Relaxed structures: TiWTaC3

Biaxial strain was applied to TiWTaC3 in the (0001) plane. Positive strain is tensile. The atoms and the rest of the lattice relaxed, so that the only stress is the imposed one.

TiWTaC3 (P3m1), -0.5% biaxial strain in the (0001) plane, relaxed in PBEsol (VASP):
{"group": "P3m1", "cell": {"a": 3.07, "c": 7.581}, "sites": [["C", "1a", 0, 0, 0.9954], ["C", "1b", "1/3", "2/3", 0.6655], ["C", "1c", "2/3", "1/3", 0.3382], ["Ta", "1b", "1/3", "2/3", 0.1684], ["Ti", "1a", 0, 0, 0.5032], ["W", "1c", "2/3", "1/3", 0.8292]]}

TiWTaC3 (P3m1), -1% biaxial strain in the (0001) plane, relaxed in PBEsol (VASP):
{"group": "P3m1", "cell": {"a": 3.054, "c": 7.613}, "sites": [["C", "1a", 0, 0, 0.9955], ["C", "1b", "1/3", "2/3", 0.6652], ["C", "1c", "2/3", "1/3", 0.3385], ["Ta", "1b", "1/3", "2/3", 0.1687], ["Ti", "1a", 0, 0, 0.5029], ["W", "1c", "2/3", "1/3", 0.8292]]}

TiWTaC3 (P3m1), -1.5% biaxial strain in the (0001) plane, relaxed in PBEsol (VASP):
{"group": "P3m1", "cell": {"a": 3.039, "c": 7.645}, "sites": [["C", "1a", 0, 0, 0.9955], ["C", "1b", "1/3", "2/3", 0.6649], ["C", "1c", "2/3", "1/3", 0.3389], ["Ta", "1b", "1/3", "2/3", 0.169], ["Ti", "1a", 0, 0, 0.5026], ["W", "1c", "2/3", "1/3", 0.8291]]}

TiWTaC3 (P3m1), -1.5% biaxial strain in the (0001) plane, other dimensions held, relaxed in PBEsol (VASP):
{"group": "P3m1", "cell": {"a": 3.039, "c": 7.549}, "sites": [["C", "1a", 0, 0, 0.9955], ["C", "1b", "1/3", "2/3", 0.6645], ["C", "1c", "2/3", "1/3", 0.3391], ["Ta", "1b", "1/3", "2/3", 0.1689], ["Ti", "1a", 0, 0, 0.5029], ["W", "1c", "2/3", "1/3", 0.829]]}
